Relaxed structures: HfN

In HfN, one Hf atom in 16 was replaced by Sc or Bi. All runs used one cell of 32 atoms, in which the atoms and the lattice relaxed.

Sc substituting for Hf in HfN (Fm-3m), 1 in 16, relaxed in PBE (VASP):
{"group": "Im-3m", "cell": {"a": 9.064}, "sites": [["Hf", "6b", 0, 0, 0.5], ["Hf", "24h", 0, 0.2496, 0.2496], ["N", "8c", 0.25, 0.25, 0.25], ["N", "12d", 0, 0.25, 0.5], ["N", "12e", 0, 0, 0.2501], ["Sc", "2a", 0, 0, 0]]}

Bi substituting for Hf in HfN (Fm-3m), 1 in 16, relaxed in PBE (VASP):
{"group": "Im-3m", "cell": {"a": 9.152}, "sites": [["Bi", "2a", 0, 0, 0], ["Hf", "6b", 0, 0, 0.5], ["Hf", "24h", 0, 0.2541, 0.2541], ["N", "8c", 0.25, 0.25, 0.25], ["N", "12d", 0, 0.25, 0.5], ["N", "12e", 0, 0, 0.2603]]}
